Relaxed structures: La2Y3ScTe6

One point defect at a time was put into La2Y3ScTe6: Sc-on-Y antisite (site 1 of 2); Sc-on-Y antisite (site 2 of 2). The perfect cell has 36 atoms. Its lattice was held, and the atoms relaxed.

La2Y3ScTe6 (P-1), relaxed in r2SCAN:
{"group": "P-1", "cell": {"a": 4.384, "b": 8.873, "c": 9.864, "alpha": 103.02, "beta": 102.84, "gamma": 90.0}, "sites": [["La", "2i", 0.332, 0.1653, 0.6642], ["Sc", "1c", 0, 0.5, 0], ["Te", "2i", 0.1596, 0.5681, 0.3193], ["Te", "2i", 0.1616, 0.0931, 0.3233], ["Te", "2i", 0.4941, 0.7377, 0.9883], ["Y", "1a", 0, 0, 0], ["Y", "2i", 0.3259, 0.6635, 0.6515]]}

La2Y3ScTe6 (P-1), relaxed in PBEsol:
{"group": "P-1", "cell": {"a": 4.309, "b": 8.76, "c": 9.712, "alpha": 102.92, "beta": 102.82, "gamma": 90.0}, "sites": [["La", "2i", 0.3335, 0.1664, 0.667], ["Sc", "1c", 0, 0.5, 0], ["Te", "2i", 0.1588, 0.568, 0.3179], ["Te", "2i", 0.1625, 0.0931, 0.3251], ["Te", "2i", 0.493, 0.7366, 0.9861], ["Y", "1a", 0, 0, 0], ["Y", "2i", 0.3251, 0.6626, 0.6497]]}

A neutral Sc-on-Y antisite (site 1 of 2) in La2Y3ScTe6 (P-1), 36-atom cell, relaxed in r2SCAN:
{"group": "P-1", "cell": {"a": 9.897, "b": 11.651, "c": 11.651, "alpha": 111.28, "beta": 94.53, "gamma": 114.9}, "sites": [["La", "2i", 0.1636, 0.383, 0.726], ["La", "2i", 0.1651, 0.7204, 0.0564], ["La", "2i", 0.1652, 0.0537, 0.39], ["Sc", "1a", 0, 0, 0], ["Sc", "1h", 0.5, 0.5, 0.5], ["Sc", "2i", 0.4976, 0.8351, 0.8355], ["Te", "2i", 0.0898, 0.186, 0.874], ["Te", "2i", 0.0929, 0.859, 0.5361], ["Te", "2i", 0.0931, 0.5257, 0.2029], ["Te", "2i", 0.2572, 0.9285, 0.9169], ["Te", "2i", 0.2592, 0.2552, 0.2437], ["Te", "2i", 0.2613, 0.5913, 0.583], ["Te", "2i", 0.4314, 0.651, 0.97], ["Te", "2i", 0.4322, 0.3183, 0.637], ["Te", "2i", 0.4325, 0.9844, 0.3035], ["Y", "2i", 0.0003, 0.6679, 0.6678], ["Y", "2i", 0.3361, 0.1205, 0.7715], ["Y", "2i", 0.3363, 0.7859, 0.4381], ["Y", "2i", 0.3368, 0.4529, 0.1039]]}

A neutral Sc-on-Y antisite (site 1 of 2) in La2Y3ScTe6 (P-1), 36-atom cell, relaxed in PBEsol:
{"group": "P-1", "cell": {"a": 9.762, "b": 11.465, "c": 11.465, "alpha": 111.36, "beta": 94.53, "gamma": 114.76}, "sites": [["La", "2i", 0.1646, 0.385, 0.7252], ["La", "2i", 0.1664, 0.0556, 0.3888], ["La", "2i", 0.1667, 0.7221, 0.0552], ["Sc", "1a", 0, 0, 0], ["Sc", "1h", 0.5, 0.5, 0.5], ["Sc", "2i", 0.4943, 0.8367, 0.8362], ["Te", "2i", 0.0901, 0.1871, 0.8733], ["Te", "2i", 0.0929, 0.8601, 0.5351], ["Te", "2i", 0.0932, 0.5266, 0.2019], ["Te", "2i", 0.2561, 0.9305, 0.9167], ["Te", "2i", 0.2606, 0.256, 0.2422], ["Te", "2i", 0.2629, 0.5925, 0.5827], ["Te", "2i", 0.432, 0.319, 0.6364], ["Te", "2i", 0.4321, 0.9847, 0.3031], ["Te", "2i", 0.4322, 0.6522, 0.969], ["Y", "2i", 0.0008, 0.667, 0.6668], ["Y", "2i", 0.337, 0.7865, 0.4379], ["Y", "2i", 0.3373, 0.1214, 0.7707], ["Y", "2i", 0.3377, 0.4548, 0.1034]]}

A neutral Sc-on-Y antisite (site 2 of 2) in La2Y3ScTe6 (P-1), 36-atom cell, relaxed in r2SCAN:
36
Lattice="-2.0395 4.3838 8.6355 -9.6178 6.5757 0.0113 -9.6178 -6.5757 0.0113" pbc="T T T"
Y -9.618 -2.185 0.026
Y -0.002 0.002 0.007
Te -6.693 -2.192 0.81
Te -16.311 0.001 0.822
Te -6.701 2.189 0.809
La -13.169 -0.048 1.404
La -13.182 4.386 1.442
La -3.573 2.238 1.471
Te -10.044 -4.389 2.277
Te -10.04 0.005 2.278
Te -10.042 4.385 2.279
Y -6.955 -0.002 2.913
Y -16.592 2.195 2.92
Y -6.958 4.38 2.908
Te -3.932 0.005 3.741
Te -13.592 -2.123 3.811
Te -13.59 2.124 3.762
Sc -10.631 -2.204 4.305
Sc -10.635 2.193 4.328
Sc -10.571 6.585 4.348
Te -7.701 2.193 4.914
Te -17.318 4.384 4.927
Te -7.617 6.574 4.934
Sc -14.34 0 5.747
Y -4.704 2.199 5.746
Y -14.314 4.379 5.743
Te -11.3 -0.002 6.365
Te -11.235 4.381 6.375
Te -11.234 8.772 6.386
La -8.123 0.002 7.205
La -17.706 2.191 7.227
La -8.097 4.383 7.213
Te -14.562 2.121 7.78
Te -4.961 4.454 7.813
Te -14.6 6.573 7.845
Y -11.668 6.566 8.639

A neutral Sc-on-Y antisite (site 2 of 2) in La2Y3ScTe6 (P-1), 36-atom cell, relaxed in PBEsol:
36
Lattice="-2.0034 4.3094 8.5274 -9.4695 6.4641 0.006 -9.4695 -6.4641 0.006" pbc="T T T"
Y -9.467 -2.146 0.023
Y -9.466 6.463 0.016
Te -6.571 -2.151 0.796
Te -16.038 -0.001 0.805
Te -6.587 2.153 0.797
La -12.936 -0.048 1.384
La -12.955 4.31 1.428
La -3.499 2.202 1.462
Te -9.873 -4.317 2.248
Te -9.862 0.007 2.256
Te -9.869 4.309 2.253
Y -6.823 -0.002 2.884
Y -16.321 2.161 2.88
Y -6.838 4.305 2.879
Te -3.845 0.007 3.697
Te -13.365 2.079 3.708
Te -13.367 -2.08 3.76
Sc -10.461 -2.172 4.247
Sc -10.469 2.162 4.267
Sc -10.396 6.471 4.289
Te -7.594 2.154 4.851
Te -17.062 4.31 4.858
Te -7.505 6.464 4.868
Sc -14.14 -0.001 5.661
Y -4.643 2.165 5.665
Y -14.105 4.302 5.652
Te -11.156 -0.003 6.267
Te -11.075 4.307 6.283
Te -11.075 8.622 6.291
La -8.031 0.001 7.102
La -17.452 2.152 7.117
La -7.989 4.312 7.11
Te -14.347 2.082 7.672
Te -4.894 4.382 7.716
Te -14.397 6.462 7.734
Y -11.49 6.456 8.523
